Relaxed structures: Se

One point defect at a time was put into strained Se: Se vacancy; H interstitial; Li interstitial. The perfect cell has 27 atoms. Its lattice was held, and the atoms relaxed.

Se (P3121), under +3% of biaxial strain in the (0001) plane, relaxed in rVV10 (our DFT code):
{"group": "P3_121", "cell": {"a": 4.355, "c": 5.105}, "sites": [["Se", "3a", 0, 0.2341, "2/3"]]}

Se (P3121), under +3% of biaxial strain in the (0001) plane, relaxed in rev-vdW-DF2 (CP2K):
{"group": "P3_121", "cell": {"a": 4.355, "c": 5.069}, "sites": [["Se", "3a", 0, 0.2355, "2/3"]]}

A neutral Se vacancy in Se (P3121), under +3% of biaxial strain in the (0001) plane, 27-atom cell, relaxed in rVV10 (our DFT code):
{"group": "C2", "cell": {"a": 12.695, "b": 13.064, "c": 9.108, "beta": 92.36}, "sites": [["Se", "2a", 0, 0.5245, 0], ["Se", "2a", 0, 0.859, 0], ["Se", "4c", 0.064, 0.0722, 0.1663], ["Se", "4c", 0.0693, 0.405, 0.1866], ["Se", "4c", 0.0722, 0.7389, 0.1889], ["Se", "4c", 0.0931, 0.2343, 0.4716], ["Se", "4c", 0.094, 0.9077, 0.4767], ["Se", "4c", 0.0952, 0.5733, 0.4811], ["Se", "4c", 0.1668, 0.0229, 0.6675], ["Se", "4c", 0.1678, 0.3521, 0.6617], ["Se", "4c", 0.1693, 0.6929, 0.6667], ["Se", "4c", 0.2393, 0.2387, 0.8539], ["Se", "4c", 0.2421, 0.9049, 0.8538], ["Se", "4c", 0.2484, 0.0706, 0.1466]]}

A neutral Se vacancy in Se (P3121), under +3% of biaxial strain in the (0001) plane, 27-atom cell, relaxed in rev-vdW-DF2 (CP2K):
{"group": "C2", "cell": {"a": 12.635, "b": 13.064, "c": 9.087, "beta": 92.75}, "sites": [["Se", "2a", 0, 0.5267, 0], ["Se", "2a", 0, 0.8604, 0], ["Se", "4c", 0.0628, 0.07, 0.1655], ["Se", "4c", 0.0686, 0.4062, 0.1869], ["Se", "4c", 0.0712, 0.7392, 0.1898], ["Se", "4c", 0.0933, 0.2335, 0.4703], ["Se", "4c", 0.0942, 0.9068, 0.4756], ["Se", "4c", 0.0955, 0.5735, 0.4804], ["Se", "4c", 0.1671, 0.0234, 0.666], ["Se", "4c", 0.1683, 0.3521, 0.6593], ["Se", "4c", 0.1702, 0.6931, 0.6672], ["Se", "4c", 0.2398, 0.2388, 0.8527], ["Se", "4c", 0.2423, 0.9053, 0.8535], ["Se", "4c", 0.2487, 0.07, 0.146]]}

A neutral H interstitial in Se (P3121), under +3% of biaxial strain in the (0001) plane, 27-atom cell, relaxed in rVV10 (our DFT code):
28
Lattice="6.532 -3.7712 5.1055 -6.532 -3.7712 5.1055 0 -7.5425 -5.1055" pbc="T T T"
H -0.652 -7.542 -2.553
Se -0.567 -8.816 -1.387
Se 3.158 -11.292 0.003
Se -5.605 -11.249 -0.044
Se -3.374 -7.564 -0.003
Se 0.927 -7.607 0.044
Se -1.214 -3.771 0
Se 5.965 -10.041 1.387
Se -2.761 -10.481 1.659
Se 1.619 -10.43 1.708
Se -4.914 -6.647 1.68
Se -0.575 -6.642 1.705
Se 3.719 -6.528 1.721
Se -2.732 -2.944 1.738
Se 1.574 -2.879 1.735
Se 1.619 -12.198 3.398
Se -2.761 -12.147 3.447
Se -4.958 -8.435 3.371
Se -0.594 -8.423 3.405
Se 3.8 -8.37 3.368
Se -2.813 -4.786 3.385
Se 1.618 -4.667 3.425
Se -1.271 -11.096 5.08
Se -3.445 -7.542 5.105
Se 0.928 -7.542 5.105
Se -1.271 -3.989 5.131
Se -0.594 -6.662 6.806
Se -0.575 -8.443 8.506

A neutral H interstitial in Se (P3121), under +3% of biaxial strain in the (0001) plane, 27-atom cell, relaxed in rev-vdW-DF2 (CP2K):
28
Lattice="6.532 -3.7712 5.0686 -6.532 -3.7712 5.0686 0 -7.5425 -5.0686" pbc="T T T"
H -0.663 -7.542 -2.534
Se -0.575 -8.836 -1.382
Se 3.164 -11.288 0.006
Se -5.604 -11.238 -0.038
Se -3.368 -7.568 -0.006
Se 0.928 -7.619 0.038
Se -1.207 -3.771 0
Se 5.957 -10.021 1.382
Se -2.752 -10.479 1.644
Se 1.61 -10.424 1.695
Se -4.911 -6.64 1.668
Se -0.581 -6.642 1.685
Se 3.718 -6.507 1.706
Se -2.735 -2.951 1.731
Se 1.573 -2.873 1.725
Se -4.959 -8.44 3.344
Se 3.797 -8.362 3.338
Se 1.61 -12.204 3.374
Se -2.752 -12.149 3.425
Se -0.605 -8.432 3.377
Se -2.814 -4.807 3.362
Se 1.621 -4.674 3.401
Se -1.254 -11.087 5.047
Se -3.434 -7.542 5.069
Se 0.923 -7.542 5.069
Se -1.254 -3.998 5.09
Se -0.605 -6.653 6.76
Se -0.581 -8.443 8.452

A neutral Li interstitial in Se (P3121), under +3% of biaxial strain in the (0001) plane, 27-atom cell, relaxed in rVV10 (our DFT code):
28
Lattice="6.532 -3.7712 5.1055 -6.532 -3.7712 5.1055 0 -7.5425 -5.1055" pbc="T T T"
Se -0.537 -6.472 -3.545
Se -0.701 -8.186 -1.777
Li 0.69 -10.044 -0.578
Se -5.535 -11.247 -0.068
Se 3.338 -11.272 -0.033
Se -3.396 -7.511 -0.02
Se 0.901 -7.383 -0.032
Se -1.157 -3.697 -0.011
Se -4.943 -6.593 1.649
Se 1.695 -2.843 1.61
Se 1.823 -10.391 1.724
Se -2.837 -10.342 1.705
Se -0.627 -6.559 1.72
Se 3.816 -6.612 1.66
Se -2.736 -2.812 1.659
Se -2.848 -4.628 3.308
Se 1.695 -4.6 3.35
Se 1.621 -12.212 3.377
Se -2.778 -12.141 3.383
Se -4.899 -8.372 3.352
Se -0.544 -8.384 3.358
Se 3.859 -8.364 3.39
Se -3.306 -7.508 5.016
Se -1.195 -11.252 5.05
Se 0.991 -7.489 5.061
Se -1.383 -3.876 5.139
Se -0.564 -6.638 6.766
Se -0.549 -8.417 8.457

A neutral Li interstitial in Se (P3121), under +3% of biaxial strain in the (0001) plane, 27-atom cell, relaxed in rev-vdW-DF2 (CP2K):
28
Lattice="6.532 -3.7712 5.0686 -6.532 -3.7712 5.0686 0 -7.5425 -5.0686" pbc="T T T"
Se -0.546 -6.446 -3.528
Se -0.711 -8.18 -1.766
Li 0.65 -10.062 -0.542
Se -5.529 -11.23 -0.072
Se 3.394 -11.268 -0.038
Se -3.382 -7.522 -0.022
Se 0.886 -7.378 -0.035
Se -1.138 -3.69 0.001
Se -4.945 -6.597 1.631
Se -2.742 -2.801 1.644
Se 1.715 -2.827 1.597
Se 1.87 -10.382 1.706
Se -2.869 -10.341 1.702
Se 3.827 -6.614 1.652
Se -0.649 -6.545 1.711
Se 1.629 -12.221 3.34
Se -4.901 -8.379 3.33
Se -0.559 -8.389 3.326
Se -2.878 -4.636 3.274
Se 1.719 -4.577 3.334
Se -2.796 -12.158 3.366
Se 3.876 -8.37 3.373
Se -1.188 -11.262 5.006
Se -3.284 -7.51 4.974
Se 0.986 -7.492 5.017
Se -1.416 -3.9 5.113
Se -0.576 -6.64 6.712
Se -0.547 -8.428 8.396
